Relaxed structures: Pb2SnTiO6

In Pb2SnTiO6, every Pb atom was replaced by Ge, Sr or Ba. Each began in the structure of Pb2SnTiO6, and the atoms and the lattice relaxed within its symmetry.

Sr2SnTiO6 (Pmm2), unstable to distortion according to a learned potential, relaxed in PBE (VASP):
{"group": "Pmm2", "cell": {"a": 4.032, "b": 8.014, "c": 4.079}, "sites": [["O", "1a", 0, 0, 0.472], ["O", "1b", 0, 0.5, 0.4719], ["O", "1c", 0.5, 0, 0.9649], ["O", "1d", 0.5, 0.5, 0.9798], ["O", "2h", 0.5, 0.2591, 0.4776], ["Sn", "1c", 0.5, 0, 0.462], ["Sr", "2g", 0, 0.259, 0.9407], ["Ti", "1d", 0.5, 0.5, 0.4324]]}

Ba2SnTiO6 (Pmm2), relaxed in PBE (VASP):
{"group": "Pmm2", "cell": {"a": 4.11, "b": 8.165, "c": 4.195}, "sites": [["Ba", "2g", 0, 0.256, 0.9529], ["O", "1a", 0, 0, 0.4615], ["O", "1b", 0, 0.5, 0.4687], ["O", "1c", 0.5, 0, 0.9624], ["O", "1d", 0.5, 0.5, 0.9925], ["O", "2h", 0.5, 0.2591, 0.4708], ["Sn", "1c", 0.5, 0, 0.4609], ["Ti", "1d", 0.5, 0.5, 0.4262]]}

Ba2SnTiO6 (Pmm2), held on the lattice of Pb2SnTiO6, relaxed in PBE (VASP):
{"group": "Pmm2", "cell": {"a": 3.875, "b": 7.747, "c": 4.958}, "sites": [["Ba", "2g", 0, 0.2552, 0.8919], ["O", "1a", 0, 0, 0.5199], ["O", "1b", 0, 0.5, 0.4818], ["O", "1c", 0.5, 0, 0.0022], ["O", "1d", 0.5, 0.5, 0.0372], ["O", "2h", 0.5, 0.2579, 0.4965], ["Sn", "1c", 0.5, 0, 0.4042], ["Ti", "1d", 0.5, 0.5, 0.3975]]}
